Relaxed structures: La2AsSb

The outermost plane of La on both faces of a (110) film of La2AsSb was replaced by Sc, Y or Lu. The film has 12 atoms in its cell. They relaxed, at the in-plane lattice that an earlier step gave it.

A (110) film of La2AsSb, about 9 Å thick ({100} on the underlying cubic axes), relaxed in PBEsol (our DFT code):
12
Lattice="6.293 0 0 0 6.29 0 0 0 19.2906" pbc="T T F"
Sb 3.147 3.145 6.383
La 3.147 0 6.518
As 0 0 6.615
La 0 3.145 6.684
La 0 0 9.645
Sb 3.147 0 9.645
As 0 3.145 9.645
La 3.147 3.145 9.645
La 0 3.145 12.607
As 0 0 12.676
La 3.147 0 12.773
Sb 3.147 3.145 12.908

A (110) film of La2AsSb, about 9 Å thick ({100} on the underlying cubic axes), relaxed in r2SCAN (VASP):
12
Lattice="6.293 0 0 0 6.29 0 0 0 19.2906" pbc="T T F"
Sb 3.147 3.145 6.283
La 3.147 0 6.456
As 0 0 6.567
La 0 3.145 6.633
La 0 0 9.645
Sb 3.147 0 9.645
As 0 3.145 9.645
La 3.147 3.145 9.645
As 0 0 12.723
La 0 3.145 12.657
La 3.147 0 12.834
Sb 3.147 3.145 13.007

A (110) film of La2AsSb, about 9 Å thick ({100} on the underlying cubic axes), with Sc for the outermost La, relaxed in PBEsol (our DFT code):
12
Lattice="6.293 0 0 0 6.29 0 0 0 19.5241" pbc="T T F"
Sb 3.147 3.145 6.615
As 0 0 6.82
Sc 3.147 0 6.953
Sc 0 3.145 7.113
La 0 0 9.762
Sb 3.147 0 9.762
As 0 3.145 9.762
La 3.147 3.145 9.762
Sc 0 3.145 12.412
Sc 3.147 0 12.571
As 0 0 12.704
Sb 3.147 3.145 12.909

A (110) film of La2AsSb, about 9 Å thick ({100} on the underlying cubic axes), with Sc for the outermost La, relaxed in r2SCAN (VASP):
12
Lattice="6.293 0 0 0 6.29 0 0 0 19.5241" pbc="T T F"
Sb 3.147 3.145 6.561
As 0 0 6.78
Sc 3.147 0 6.906
Sc 0 3.145 7.07
La 0 0 9.762
Sb 3.147 0 9.762
As 0 3.145 9.762
La 3.147 3.145 9.762
Sc 0 3.145 12.454
Sc 3.147 0 12.618
As 0 0 12.744
Sb 3.147 3.145 12.963

A (110) film of La2AsSb, about 9 Å thick ({100} on the underlying cubic axes), with Y for the outermost La, relaxed in PBEsol (our DFT code):
12
Lattice="6.293 0 0 0 6.29 0 0 0 19.5241" pbc="T T F"
Sb 3.147 3.145 6.537
As 0 0 6.763
Y 3.147 0 6.8
Y 0 3.145 6.952
La 0 0 9.762
Sb 3.147 0 9.762
As 0 3.145 9.762
La 3.147 3.145 9.762
Y 0 3.145 12.572
Y 3.147 0 12.724
As 0 0 12.761
Sb 3.147 3.145 12.987

A (110) film of La2AsSb, about 9 Å thick ({100} on the underlying cubic axes), with Y for the outermost La, relaxed in r2SCAN (VASP):
12
Lattice="6.293 0 0 0 6.29 0 0 0 19.5241" pbc="T T F"
Sb 3.147 3.145 6.47
As 0 0 6.719
Y 3.147 0 6.747
Y 0 3.145 6.906
La 0 0 9.762
Sb 3.147 0 9.762
As 0 3.145 9.762
La 3.147 3.145 9.762
Y 0 3.145 12.618
As 0 0 12.805
Y 3.147 0 12.777
Sb 3.147 3.145 13.054

A (110) film of La2AsSb, about 9 Å thick ({100} on the underlying cubic axes), with Lu for the outermost La, relaxed in PBEsol (our DFT code):
12
Lattice="6.293 0 0 0 6.29 0 0 0 19.5241" pbc="T T F"
Sb 3.147 3.145 6.55
As 0 0 6.773
Lu 3.147 0 6.852
Lu 0 3.145 7.011
La 0 0 9.762
Sb 3.147 0 9.762
As 0 3.145 9.762
La 3.147 3.145 9.762
Lu 0 3.145 12.513
Lu 3.147 0 12.672
As 0 0 12.751
Sb 3.147 3.145 12.974

A (110) film of La2AsSb, about 9 Å thick ({100} on the underlying cubic axes), with Lu for the outermost La, relaxed in r2SCAN (VASP):
12
Lattice="6.293 0 0 0 6.29 0 0 0 19.5241" pbc="T T F"
Sb 3.147 3.145 6.493
As 0 0 6.734
Lu 3.147 0 6.809
Lu 0 3.145 6.969
La 0 0 9.762
Sb 3.147 0 9.762
As 0 3.145 9.762
La 3.147 3.145 9.762
Lu 0 3.145 12.555
Lu 3.147 0 12.715
As 0 0 12.79
Sb 3.147 3.145 13.031
